Orthorhombic AgInSn from first principles

The starting structure is a calculated one from the Alexandria database (agm003031713).

The geometry is from PBEsol (our DFT code, 420 eV cutoff) under symmetry constraints. Values from the machine-learned potential PET-OMAD-S follow a separate relaxation.

Computing times, on virtual CPUs of a shared AMD EPYC server
Method | k-points | One run
PBEsol (our DFT code) | 9×9×9 | 91 s on 1 CPU
r2SCAN (our DFT code) | 9×9×9 | 2.6 min on 1 CPU
rMGGAC (VASP) | 9×9×9 | not given
HSE06 (our DFT code) | 7×7×7 | 3.3 min on 6 CPUs
PET-OMAD-S | n/a | under 1 s on 1 CPU
One run is the wall time to compute the 6-atom cell from scratch, at fixed geometry with those k-points, plus any analysis of its bands, orbitals and charges, which differs between methods.

PBEsol: This metal's shear constants change too much with the k-mesh or smearing to give. The plasma energy is the unscreened one, from the bands' slopes on the Fermi surface, which was sampled on a fine grid of its own, and not on the k-mesh. It is not the plasmon's energy, which is shifted by transitions between bands. Among metals that have been measured, Drude fits to optical data mostly come within 10% of such values for simple and noble metals. They are up to about 40% lower for transition metals and their compounds, and lower still for strongly correlated ones. The mean over directions is a root mean square. The resistivity is only the part that phonons cause in a perfect, ordered crystal, by the Boltzmann equation with harmonic phonons and no thermal expansion. In tests, half of 74 compounds measured 1.1 to 2 times r2SCAN's value, or 1.2 to 2.1 times PBEsol's, in part from their defects. A quarter measured more, carbides often several times as much, and a few about a third less than was computed. The mean over directions is the inverse of the mean conductivity, and is near a polycrystal's value.

The crystal is orthorhombic (Ima2). Its primitive cell in POSCAR format:
AgInSn
1.0
-2.8637 3.4226 3.4064
2.8637 -3.4226 3.4064
2.8637 3.4226 -3.4064
Ag In Sn
2 2 2
Direct
0.9987 0.9987 0
0.9987 0.4987 0.5
0.8185 0.4089 0.9096
0.4993 0.9089 0.0904
0.5 0.5963 0.4036
0.1927 0.0963 0.5964

Property | Method and value
Formation energy (eV/atom) | PBEsol gives −0.043, PET-OMAD-S gives −0.049
Volume per atom (Å³) | PBEsol gives 22.26, PET-OMAD-S gives 22.14
Resistivity from phonons at 300 K (mean over directions), in μΩ cm | PBEsol gives 15.7
Drude plasma energy (mean over directions), in eV | PBEsol gives 6.98

It has no band gap in PBEsol. It has none in HSE06 either. r2SCAN in our DFT code disagrees on the resistivity from phonons at 300 K (mean over directions), giving 23.1 μΩ cm.

At 0 K, PBEsol finds no imaginary vibration in a supercell of 48 atoms.